Relaxed structures: ThHg2

The outermost plane of Hg on both faces of a (11-20) film of ThHg2 was replaced by Zn, Cd or In. The film has 18 atoms in its cell. They relaxed, at the in-plane lattice that an earlier step gave it.

A (11-20) film of ThHg2, about 7 Å thick, relaxed in PBEsol:
18
Lattice="7.4008 0 0 0 8.3629 0 0 0 17.8283" pbc="T T F"
Hg 3.857 1.454 6.258
Hg 7.245 1.454 6.258
Hg 0.156 6.909 6.258
Hg 3.544 6.909 6.258
Th 1.85 4.012 6.679
Th 5.551 4.351 6.679
Th 1.85 0.157 8.914
Hg 3.971 2.727 8.914
Hg 7.13 2.727 8.914
Hg 0.271 5.636 8.914
Hg 3.429 5.636 8.914
Th 5.551 8.206 8.914
Th 1.85 4.012 11.15
Th 5.551 4.351 11.15
Hg 3.857 1.454 11.571
Hg 7.245 1.454 11.571
Hg 0.156 6.909 11.571
Hg 3.544 6.909 11.571

A (11-20) film of ThHg2, about 7 Å thick, with Zn for the outermost Hg, relaxed in PBEsol:
18
Lattice="7.4008 0 0 0 8.3629 0 0 0 18.3129" pbc="T T F"
Zn 4.012 1.292 6.831
Zn 7.089 1.292 6.831
Zn 0.311 7.071 6.831
Zn 3.389 7.071 6.831
Th 5.551 4.043 6.97
Th 1.85 4.32 6.97
Th 5.551 0.099 9.156
Hg 0.248 2.709 9.156
Hg 3.452 2.709 9.156
Hg 3.948 5.654 9.156
Hg 7.153 5.654 9.156
Th 1.85 8.264 9.156
Th 5.551 4.043 11.343
Th 1.85 4.32 11.343
Zn 4.012 1.292 11.482
Zn 7.089 1.292 11.482
Zn 0.311 7.071 11.482
Zn 3.389 7.071 11.482

A (11-20) film of ThHg2, about 7 Å thick, with Cd for the outermost Hg, relaxed in PBEsol:
18
Lattice="7.4008 0 0 0 8.3629 0 0 0 18.3129" pbc="T T F"
Cd 4.005 1.411 6.527
Cd 7.096 1.411 6.527
Cd 0.305 6.952 6.527
Cd 3.395 6.952 6.527
Th 1.85 3.957 6.947
Th 5.551 4.406 6.947
Th 1.85 0.239 9.156
Hg 4.002 2.709 9.156
Hg 7.099 2.709 9.156
Hg 0.302 5.654 9.156
Hg 3.399 5.654 9.156
Th 5.551 8.124 9.156
Th 1.85 3.957 11.366
Th 5.551 4.406 11.366
Cd 4.005 1.411 11.786
Cd 7.096 1.411 11.786
Cd 0.305 6.952 11.786
Cd 3.395 6.952 11.786

A (11-20) film of ThHg2, about 7 Å thick, with In for the outermost Hg, relaxed in PBEsol:
18
Lattice="7.4008 0 0 0 8.3629 0 0 0 18.3129" pbc="T T F"
In 3.979 1.445 6.521
In 7.122 1.445 6.521
In 0.279 6.918 6.521
In 3.422 6.918 6.521
Th 1.85 4.046 6.928
Th 5.551 4.317 6.928
Th 1.85 0.233 9.156
Hg 3.959 2.708 9.156
Hg 7.143 2.708 9.156
Hg 0.258 5.655 9.156
Hg 3.442 5.655 9.156
Th 5.551 8.13 9.156
Th 1.85 4.046 11.385
Th 5.551 4.317 11.385
In 3.979 1.445 11.792
In 7.122 1.445 11.792
In 0.279 6.918 11.792
In 3.422 6.918 11.792
